Relaxed structures from a DFT study of interstitial F in Ga2O3 (R-3c)

They can include metastable forms and reference structures, such as a clean host or a free molecule. Learned potentials proposed many of the starting structures, and made any amorphous part.

A periodic cell (FGa32O48, charge +3), relaxed in r2SCAN:
81
Lattice="-4.9855 -8.6352 0 -9.971 0 0 -4.9855 -2.8784 -8.9624" pbc="T T T"
Ga -9.936 -8.682 -8.865
Ga -14.919 -8.664 -8.618
Ga -12.469 -4.363 -8.633
Ga -7.434 -4.386 -8.622
O -11.438 -5.785 -7.88
O -14.188 -4.496 -7.852
O -9.203 -4.476 -7.868
O -11.679 -2.786 -7.853
O -13.942 -10.138 -7.848
O -16.666 -8.834 -7.827
O -11.566 -8.788 -7.756
O -9.219 -7.221 -7.75
O -14.176 -7.096 -7.849
O -6.453 -5.806 -7.84
O -6.718 -2.785 -7.846
O -9.052 -10.035 -7.735
Ga -12.454 -7.194 -7.07
Ga -7.406 -7.241 -7.055
Ga -4.989 -2.965 -7.048
Ga -9.951 -2.925 -6.966
Ga -17.364 -10.158 -6.391
Ga -12.515 -10.155 -6.39
Ga -14.941 -5.802 -6.432
Ga -9.947 -5.72 -6.421
Ga -9.964 -8.683 -6.116
O -10.954 -7.182 -5.666
O -15.652 -10.25 -5.58
O -10.752 -10.272 -5.587
O -8.191 -8.587 -5.595
O -13.19 -8.536 -5.625
O -15.912 -7.248 -5.613
O -8.219 -5.953 -5.625
O -13.196 -5.886 -5.642
O -10.717 -4.203 -5.596
O -5.754 -4.249 -5.619
O -8.453 -2.958 -5.579
O -13.439 -2.921 -5.624
Ga -14.917 -8.665 -4.782
Ga -7.476 -4.396 -4.767
Ga -12.442 -4.324 -4.764
Ga -7.466 -7.284 -4.267
Ga -12.472 -7.133 -4.299
Ga -5.002 -2.989 -4.273
Ga -9.929 -2.911 -4.158
O -9.394 -7.178 -3.512
O -6.503 -8.676 -3.374
O -10.063 -8.454 -3.37
O -14.161 -7.378 -3.39
O -6.758 -5.708 -3.377
O -11.717 -5.629 -3.368
O -4.001 -4.373 -3.381
O -6.685 -3.032 -3.373
O -9.155 -1.325 -3.35
O -11.524 -8.442 -3.267
O -8.965 -4.367 -3.337
O -11.654 -3.056 -3.339
F -4.024 -1.707 -3.272
Ga -4.989 -5.818 -2.648
Ga -10.035 -5.683 -2.458
Ga -7.463 -1.542 -2.483
Ga -2.323 -1.503 -2.465
Ga -14.884 -8.662 -1.955
Ga -12.49 -4.351 -1.952
Ga -7.469 -4.39 -1.945
Ga -9.925 -8.682 -1.357
O -5.721 -7.114 -1.157
O -5.711 -4.496 -1.164
O -13.17 -8.798 -1.089
O -8.138 -8.808 -1.146
O -10.704 -7.065 -1.07
O -13.415 -5.827 -1.144
O -8.424 -5.818 -1.078
O -10.741 -4.484 -1.089
O -8.204 -2.807 -1.119
O -10.887 -1.459 -1.103
O -5.949 -1.527 -1.145
O -3.217 -2.814 -1.037
Ga -12.447 -7.212 -0.259
Ga -7.407 -7.235 -0.262
Ga -4.972 -2.965 -0.28
Ga -9.943 -2.925 -0.304

A periodic cell (FGa32O48, charge +2, atomic moments summing to 0.9 μB), relaxed in r2SCAN:
81
Lattice="-4.9855 -8.6352 0 -9.971 0 0 -4.9855 -2.8784 -8.9624" pbc="T T T"
Ga -9.974 -8.723 -8.687
Ga -14.935 -8.598 -8.696
Ga -12.482 -4.312 -8.613
Ga -7.439 -4.325 -8.635
O -13.963 -10.069 -7.908
O -8.958 -10.097 -7.868
O -16.665 -8.756 -7.86
O -14.162 -7.038 -7.886
O -11.428 -5.744 -7.899
O -9.191 -4.471 -7.871
O -14.199 -4.441 -7.863
O -11.694 -2.735 -7.871
O -6.717 -2.734 -7.876
O -11.698 -8.771 -7.842
O -9.195 -7.17 -7.771
O -6.461 -5.763 -7.849
Ga -12.443 -7.18 -7.058
Ga -9.948 -2.863 -7.067
Ga -4.979 -2.87 -7.067
Ga -7.427 -7.203 -7.02
Ga -12.458 -10.059 -6.462
Ga -17.429 -10.069 -6.442
Ga -14.938 -5.752 -6.448
Ga -9.946 -5.707 -6.399
O -5.753 -4.176 -5.651
O -15.69 -10.187 -5.645
O -10.696 -10.188 -5.617
O -13.191 -8.492 -5.612
O -8.212 -8.504 -5.605
O -15.916 -7.181 -5.615
O -10.967 -7.137 -5.642
O -13.203 -5.864 -5.636
O -8.214 -5.883 -5.622
O -10.723 -4.156 -5.632
O -13.444 -2.877 -5.635
O -8.445 -2.862 -5.646
Ga -9.981 -8.561 -4.936
Ga -14.939 -8.618 -4.814
Ga -12.458 -4.296 -4.8
Ga -7.487 -4.308 -4.812
Ga -5.005 -2.938 -4.302
Ga -9.976 -2.848 -4.253
Ga -12.448 -7.168 -4.216
Ga -7.428 -7.17 -4.204
O -9.207 -7.246 -3.454
F -4.04 -1.303 -3.531
O -11.374 -8.637 -3.397
O -6.474 -8.611 -3.378
O -14.164 -7.301 -3.378
O -11.687 -5.589 -3.401
O -6.695 -5.581 -3.39
O -4.004 -4.267 -3.37
O -8.947 -4.238 -3.4
O -11.691 -2.975 -3.385
O -6.7 -2.94 -3.4
O -9.245 -1.277 -3.409
Ga -7.548 -1.376 -2.663
Ga -9.94 -5.622 -2.582
Ga -4.959 -5.738 -2.549
Ga -2.342 -1.429 -2.475
Ga -14.918 -8.59 -1.97
Ga -9.886 -8.323 -2.037
Ga -12.427 -4.324 -1.98
Ga -7.421 -4.292 -1.954
O -5.341 -2.087 -1.652
O -13.167 -8.753 -1.169
O -8.233 -8.762 -1.221
O -10.732 -6.931 -1.159
O -8.434 -5.734 -1.171
O -10.678 -4.385 -1.163
O -8.126 -2.673 -1.158
O -5.731 -7.085 -1.137
O -13.42 -5.742 -1.141
O -5.718 -4.542 -1.096
O -3.138 -2.769 -1.085
O -10.896 -1.397 -1.109
O -5.915 -1.009 -1.022
Ga -12.442 -7.167 -0.314
Ga -7.473 -7.188 -0.332
Ga -9.916 -2.854 -0.326
Ga -4.831 -3.118 -0.141

A periodic cell (FGa32O48, charge +2, atomic moments summing to 0.9 μB), relaxed in r2SCAN:
81
Lattice="-4.9855 -8.6352 0 -9.971 0 0 -4.9855 -2.8784 -8.9624" pbc="T T T"
Ga -14.949 -8.654 -8.692
Ga -9.981 -8.649 -8.701
Ga -12.456 -4.338 -8.685
Ga -7.51 -4.363 -8.64
O -13.99 -10.101 -7.874
O -8.988 -10.108 -7.858
O -16.706 -8.758 -7.892
O -11.704 -8.799 -7.851
O -14.205 -7.09 -7.857
O -9.223 -7.086 -7.885
O -11.489 -5.785 -7.885
O -6.491 -5.775 -7.862
O -9.24 -4.467 -7.871
O -6.782 -2.765 -7.88
O -11.707 -2.748 -7.877
O -14.189 -4.468 -7.848
Ga -5.053 -2.907 -7.181
Ga -12.472 -7.222 -7.058
Ga -7.489 -7.192 -7.055
Ga -9.988 -2.896 -7.039
Ga -12.482 -10.103 -6.453
Ga -17.403 -10.026 -6.547
Ga -9.999 -5.766 -6.493
Ga -14.953 -5.81 -6.443
F -13.355 -3.043 -5.774
O -10.995 -7.185 -5.652
O -5.807 -4.234 -5.696
O -10.67 -10.298 -5.64
O -15.754 -10.231 -5.61
O -8.281 -8.56 -5.641
O -13.224 -8.548 -5.62
O -15.961 -7.242 -5.631
O -8.279 -5.965 -5.639
O -13.227 -5.92 -5.621
O -10.747 -4.219 -5.623
O -8.481 -2.917 -5.639
Ga -10.064 -8.606 -4.908
Ga -14.958 -8.668 -4.789
Ga -7.578 -4.414 -4.818
Ga -12.399 -4.453 -4.715
Ga -5.216 -3.107 -4.28
Ga -12.484 -7.251 -4.214
Ga -7.469 -7.259 -4.195
Ga -9.947 -2.908 -4.218
O -3.356 -1.527 -3.894
O -4.01 -4.319 -3.462
O -11.47 -8.688 -3.413
O -9.225 -7.46 -3.402
O -14.178 -7.323 -3.376
O -11.719 -5.696 -3.35
O -6.73 -5.66 -3.409
O -9.021 -4.393 -3.403
O -6.842 -3.071 -3.396
O -9.216 -1.337 -3.38
O -6.404 -8.608 -3.334
O -11.636 -3.092 -3.325
O -4.576 -1.569 -3.264
Ga -9.965 -5.82 -2.57
Ga -4.99 -5.766 -2.573
Ga -7.494 -1.472 -2.552
Ga -2.207 -1.453 -2.381
Ga -14.882 -8.587 -1.963
Ga -7.5 -4.355 -1.97
Ga -9.986 -8.622 -1.895
Ga -12.441 -4.347 -1.914
O -8.219 -8.818 -1.177
O -13.455 -5.768 -1.154
O -8.463 -5.806 -1.165
O -5.738 -4.462 -1.184
O -13.183 -8.78 -1.145
O -10.731 -7.072 -1.142
O -5.733 -7.071 -1.119
O -10.704 -4.479 -1.13
O -8.229 -2.777 -1.137
O -3.217 -2.757 -1.148
O -5.968 -1.459 -1.149
O -10.851 -1.404 -1.049
Ga -12.466 -7.203 -0.343
Ga -7.482 -7.225 -0.33
Ga -9.942 -2.92 -0.301
Ga -4.987 -2.907 -0.342
